Crystal record: LiNaTaNbSe6 (Cm)

This crystal was derived from KNaTa2O6 (Amm2; itself made from KNbO3 by substitution) by replacing K by Li, then replacing O by Se, then making a 1 + 1 superlattice of Ta and Nb (100) planes (on the ordered crystal's own axes).

Method
VASP relaxed the cell in r2SCAN, with PBE PAW potentials (Li_sv, Na_pv, Se, Nb_sv, Ta_pv), a 520 eV cutoff, Gaussian smearing of 0.02 eV. That geometry also served for the hybrid HSE06@PBE (GPAW). A copy was also relaxed with PBEsol (GPAW).

Computing times, on virtual CPUs of a shared Intel Xeon server
Method | k-points | One run
r2SCAN (VASP) | 4×4×3 | not given
r2SCAN (GPAW) | 4×4×3 | 2 min on 6 CPUs
PBEsol (GPAW) | 4×4×3 | 2.8 min on 2 CPUs
r2SCAN (GPAW, second run) | 4×4×3 | 9.2 min on 8 CPUs
HSE06@PBE (GPAW) | 2×2×2 | 72 s on 2 CPUs
One run is the wall time to compute the 10-atom cell from scratch, at fixed geometry with those k-points, plus any analysis of its bands, orbitals and charges, which differs between methods.

A machine-learned potential finds that this structure, once disturbed, distorts and gains at least 25 meV per atom.

Structure
The crystal is monoclinic (Cm). Its primitive cell in POSCAR format:
LiNaTaNbSe6
1.0
6.852 -0.0263 -0.0064
-2.8381 6.2366 0.0064
-0.0073 0.0047 8.0644
Se Na Li Nb Ta
6 1 1 1 1
Direct
0.0911 0.4155 0.7462
0.5845 0.9089 0.7462
0.0831 0.9169 0.0025
0.0899 0.4168 0.253
0.5832 0.9101 0.253
0.0866 0.9134 0.4985
0.4424 0.5576 0.0034
0.3385 0.6615 0.4968
0.9588 0.0412 0.7484
0.958 0.042 0.2521

Properties
Band gap (eV): r2SCAN gives 1.06, HSE06@PBE gives 1.79, PBEsol gives 0.67
Formation energy (eV/atom): r2SCAN gives −0.849, PBEsol gives −0.611
Volume per atom (Å³): r2SCAN gives 34.40, PBEsol gives 32.05
Harmonic-mean electron mass (m_e): r2SCAN gives 0.784, PBEsol gives 0.645

In r2SCAN the gap is indirect; the valence edge is mainly Se p; the conduction edge is mainly Nb d and Ta d.

Stability
At 0 K, the machine-learned potential PET-OMat-S finds a vibration that is very soft or unstable.